Monoclinic La3SmFe4O12 from first principles

The starting structure is Materials Project mp-1223137.

VASP relaxed the atoms and the lattice in PBE+U, with PBE PAW potentials (O, Fe_pv, La, Sm_3), a 520 eV cutoff, Gaussian smearing of 0.05 eV, U = 5.3 eV on Fe d and 4×3×4 k-points along the computed cell's own vectors. r2SCAN was run once at that geometry, with no U, from the same starting spins. The spins are collinear and spin–orbit coupling is left out, so no moment has an orbital part. An atom's moment is the part within a sphere round it, so the atoms' moments needn't add up to the cell's. In a test, such moments on V to Ni lay typically 0.2 to 0.4 μB from measured ordered moments. In a test, a search of spin orders like the one below ended with antiparallel spins for three in four known antiferromagnets, and with parallel ones for seven in eight ferromagnets.

Computing times, on virtual CPUs of a shared Intel Xeon server
Method | k-points | Work | Runs | Total CPU time
PBE+U (VASP) | 4×3×4 | 1 cell of 20 atoms, relaxed | 6 | 2.2 h
r2SCAN (VASP) | 4×3×4 | 1 cell of 20 atoms, fixed geometry | 1 | 62 min
A total includes any relaxation, mostly from another method's geometry, and further runs for band edges, spin states, other properties or references, whose cells and meshes can differ.

The 4f electrons of Sm are frozen in the core, as in Sm³⁺, so no computed moment includes theirs. By Hund's rules the free ion has 0.71 μB, from spin and orbit together, and a crystal's field can lower that. The PBE+U formation energy is against the pure elements, each relaxed by the same method but with no U on Fe. It includes the fitted corrections of Wang et al. (2021) that the Materials Project uses: −0.687 eV for each O and −2.256 eV for each Fe. In a test on known compounds, such values lay typically 0.05 eV per atom from measured enthalpies, and over 0.18 in one case of ten. It doesn't show whether the crystal is stable against other compounds.

The crystal is monoclinic (Pm). Its 20-atom cell in fractional coordinates:
a, b, c = 5.541, 7.889, 5.654 Å; α, β, γ = 90°, 90.15°, 90°
O 0.2137 0.2026 0.7866
O 0.2951 0.8007 0.2953
O 0.7937 0.7067 0.2065
O 0.7096 0.2929 0.709
O 0.7937 0.2933 0.2065
O 0.7096 0.7071 0.709
O 0.2137 0.7974 0.7866
O 0.2951 0.1993 0.2953
O 0.5828 0 0.9691
O 0.9016 0 0.4783
O 0.4173 0.5 0.0223
O 0.0808 0.5 0.5189
Fe 0.501 0.2482 0.0019
Fe 0.9988 0.7524 0.4994
Fe 0.501 0.7518 0.0019
Fe 0.9988 0.2476 0.4994
La 0.0096 0 0.0433
La 0.5086 0.5 0.4602
La 0.9894 0.5 0.9563
Sm 0.4862 0 0.5539

Spin moments in μB, without the 4f electrons of Sm, in the same order of atoms:
PBE+U: 0.00 0.00 −0.01 −0.01 0.01 0.01 0.00 0.00 0.00 0.00 0.00 0.00 4.21 4.21 −4.21 −4.21 0.00 0.00 0.00 0.00
r2SCAN: 0.01 0.00 −0.01 −0.01 0.01 0.01 −0.01 0.00 0.00 0.00 0.00 0.00 4.00 4.00 −4.00 −4.00 0.00 0.00 0.00 0.00

Net spin moment of the 20-atom cell, without the 4f electrons of Sm: PBE+U gives 0.00 μB, r2SCAN gives 0.00 μB
Formation energy: PBE+U gives −2.864 eV/atom
Volume: PBE+U gives 12.36 Å³ per atom

In PBE+U the state given has antiparallel spins that cancel, and a gap at the computed k-points. Its spins started with sizes of 5 μB on Fe. The crystal was first relaxed from a start with parallel spins, and two other patterns of signs were then tried at that geometry. The lower lay 187 meV per atom of Fe below the first state, so it was relaxed in its turn and is the one given. The first had parallel spins, with a net moment of 20.00 μB for this cell. An order that wasn't tried may lie lower. The relaxation kept the symmetry of the atoms and their starting spins. Any distortions of under 0.02 Å were then averaged out.